Orthorhombic ScYAl2O6 from first principles

This crystal was derived from LaYAl2O6 (Imm2; itself made from LaAlO3 by substitution) by replacing La by Sc.

Method
We optimised the atoms and lattice with plane-wave PBE in our DFT code, keeping the symmetry. We then ran G0W0@PBE (VASP) and the hybrid HSE06 (our DFT code) on the result. For comparison we relaxed it with the machine-learned potential MACE-MPA-0+D3(BJ).

Computing times, on virtual CPUs of a shared Intel Xeon (Granite Rapids) server
Method | k-points | One run
PBE (our DFT code) | 6×6×6 | 48 s on 1 CPU
HSE06 (our DFT code) | 4×4×4 | 3.6 min on 1 CPU
G0W0@PBE (VASP) | 3×3×3 | not given
MACE-MPA-0+D3(BJ) | n/a | under 1 s on 1 CPU
One run is the wall time to compute the 10-atom cell from scratch, at fixed geometry with those k-points, plus any analysis of its bands, orbitals and charges, which differs between methods.

The G0W0@PBE gap is rough, as its k-mesh is coarse.

Properties
Property | Method and value
Band gap (eV) | PBE gives 3.84, G0W0@PBE gives 6.13, HSE06 gives 5.57
Formation energy (eV/atom) | PBE gives −3.209, MACE-MPA-0+D3(BJ) gives −3.487
Volume per atom (Å³) | PBE gives 10.08, MACE-MPA-0+D3(BJ) gives 9.87
Harmonic-mean electron mass (m_e) | PBE gives 1.498
Harmonic-mean hole mass (m_e) | PBE gives 1.17
Highest TO phonon at Γ (cm⁻¹) | PBE gives 734, MACE-MPA-0+D3(BJ) gives 764

In PBE the gap is direct; the valence edge is mainly O p; the conduction edge is mainly Sc d.

Stability
At 0 K, PBE finds it unstable, with imaginary vibration at the zone centre (down to 75i cm⁻¹).

Structure
Orthorhombic, Imm2 (No. 44), with a = 5.225 Å, b = 7.476 Å, c = 5.164 Å
O 8e (0.260, 0.311, 0.261), 2b (1/2, 0, 0.097), 2a (0, 0, 0.374)
Al 4d (0, 0.252, 0.501)
Y 2b (0, 1/2, 0.017)
Sc 2a (0, 0, 0.967)

Y has 5 O at 2.17 to 2.33 Å; Sc has 5 O at 2.10 to 2.17 Å; Al has 6 O at 1.89 to 2.00 Å.